Relaxed structures: SiO2

The amount of Sb in SiO2 was varied, by putting it in place of one Si atom in cells of 24 and 12 atoms. In each cell the atoms and the lattice relaxed.

Sb substituting for Si in SiO2 (P41212), 12.5% Sb, spin-polarized, relaxed in r2SCAN (VASP):
{"group": "C2", "cell": {"a": 16.097, "b": 6.898, "c": 7.316, "beta": 114.63}, "sites": [["O", "4c", 0.0396, 0.8112, 0.8742], ["O", "4c", 0.0417, 0.3221, 0.3668], ["O", "4c", 0.084, 0.0764, 0.1513], ["O", "4c", 0.121, 0.5563, 0.736], ["O", "4c", 0.1668, 0.9306, 0.7654], ["O", "4c", 0.1688, 0.4116, 0.2385], ["O", "4c", 0.2058, 0.1498, 0.5195], ["O", "4c", 0.2148, 0.7168, 0.0918], ["Sb", "2b", 0, 0.5111, 0.5], ["Si", "2a", 0, 0.9478, 0], ["Si", "4c", 0.1255, 0.2413, 0.3222], ["Si", "4c", 0.1367, 0.7539, 0.8689], ["Si", "4c", 0.2468, 0.0505, 0.7382]]}

Sb substituting for Si in SiO2 (P41212), 12.5% Sb, spin-polarized, relaxed in PBEsol (VASP):
{"group": "C2", "cell": {"a": 16.202, "b": 6.972, "c": 7.342, "beta": 114.61}, "sites": [["O", "4c", 0.0388, 0.8139, 0.8728], ["O", "4c", 0.0414, 0.3206, 0.3668], ["O", "4c", 0.0841, 0.0776, 0.1509], ["O", "4c", 0.1207, 0.5596, 0.7357], ["O", "4c", 0.1677, 0.9316, 0.7697], ["O", "4c", 0.1692, 0.4095, 0.2404], ["O", "4c", 0.2053, 0.1468, 0.5196], ["O", "4c", 0.2133, 0.716, 0.0934], ["Sb", "2b", 0, 0.5103, 0.5], ["Si", "2a", 0, 0.9501, 0], ["Si", "4c", 0.1255, 0.2404, 0.3234], ["Si", "4c", 0.1361, 0.7553, 0.8698], ["Si", "4c", 0.2472, 0.0485, 0.7387]]}

Sb substituting for Si in SiO2 (P41212), 25% Sb, spin-polarized, relaxed in r2SCAN (VASP):
12
Lattice="4.9907 -0.3093 -0.1599 -0.3093 4.9907 0.1599 -0.2245 0.2245 7.6342" pbc="T T T"
Si 1.454 1.454 0
O 1.271 2.943 0.585
O 1.21 0.415 1.211
Si 0.768 3.857 1.811
O 4.208 3.183 2.014
O 1.61 3.63 3.186
Sb 3.426 3.65 3.817
O 3.405 1.835 4.448
O 2.959 4.433 5.62
Si 3.633 0.993 5.823
O 0.191 1.435 6.423
O 2.719 1.495 7.049

Sb substituting for Si in SiO2 (P41212), 25% Sb, spin-polarized, relaxed in PBEsol (VASP):
12
Lattice="5.0226 -0.2694 -0.1588 -0.2694 5.0226 0.1588 -0.2217 0.2217 7.6656" pbc="T T T"
Si 1.472 1.472 0
O 1.306 2.967 0.597
O 1.238 0.425 1.216
Si 0.805 3.896 1.824
O 4.26 3.277 2.007
O 1.626 3.667 3.224
Sb 3.468 3.689 3.833
O 3.445 1.848 4.442
O 3.055 4.481 5.658
Si 3.674 1.027 5.841
O 0.203 1.46 6.45
O 2.746 1.528 7.068
